Tetragonal FeNi5 from first principles

The starting structure is that of Ni (Fm-3m), with 1/6 of the Ni replaced by Fe in one ordered arrangement.

The geometry is from PBEsol (our DFT code, 420 eV cutoff) under symmetry constraints. Single-point runs followed with the hybrid HSEsol (our DFT code). Values from the machine-learned potential PET-OMat-S follow a separate relaxation.

Computing times, on virtual CPUs of a shared AMD EPYC server
Method | k-points | One run
PBEsol (our DFT code) | 15×15×4 | 56 s on 1 CPU
r2SCAN (VASP) | 15×15×4 | not given
HSEsol (our DFT code) | 12×12×3 | 67 s on 8 CPUs
PET-OMat-S | n/a | under 1 s on 1 CPU
PBEsol+DMFT (w2dynamics) | 22×22×6 | not given
One run is the wall time to compute the 6-atom cell from scratch, at fixed geometry with those k-points, plus any analysis of its bands, orbitals and charges, which differs between methods. DMFT's k-points and times are for primitive cells, which can have fewer atoms, and one run covers its bands and all the iterations of its loop.

HSEsol tends to make a metal's bands too wide and its moments too large, so a GGA is often nearer to measurement. HSEsol is HSE06's screened hybrid on PBEsol in place of PBE. The density of states is a broadened average over interpolated bands, and can be 20% or more from the value at the Fermi level itself. Bulk FeNi5 was computed with parallel spins. At its relaxed geometry under PBEsol, the lower of two antiparallel starts ends about 20 meV per magnetic atom higher, and no other order was tried.

{"space_group": "P4/mmm (No. 123)", "abc_angstrom": [2.457, 2.457, 10.449], "angles": [90, 90, 90], "sites": [["Fe", "1a", 0, 0, 0], ["Ni", "2h", 0.5, 0.5, 0.1682], ["Ni", "2g", 0, 0, 0.3359], ["Ni", "1d", 0.5, 0.5, 0.5]]}

Formation energy (eV/atom): PBEsol gives −0.020, PET-OMat-S gives −0.024
Spin moment per atom (μB): PBEsol gives 0.94, HSEsol gives 1.11
Volume per atom (Å³): PBEsol gives 10.51, PET-OMat-S gives 10.90
Bulk modulus (GPa): PBEsol gives 223, PET-OMat-S gives 184
Density of states at E_F (states/eV per atom): PBEsol gives 1.27, HSEsol gives 0.43
Shear modulus (GPa): PBEsol gives 106, PET-OMat-S gives 89

It has no band gap in PBEsol, and the states at the Fermi level are mainly Ni d. It has none in HSEsol either. The hybrid HSE06 in our DFT code has no result, as it relaxes the parent to another structure. Dynamical mean-field theory (PBEsol+DMFT in w2dynamics; U = 6.6 eV and J = 0.82 eV on Fe d; U = 8.5 eV and J = 0.93 eV on Ni d) describes the paramagnet at 600 K. Such results depend on U and J. The paramagnet is a bad metal, in which d electrons of Fe scatter too strongly to form quasiparticles, so it has no mass enhancement. It has unscreened d moments of up to 2.2 μB.

At 0 K, PBEsol finds no imaginary vibration at the zone centre.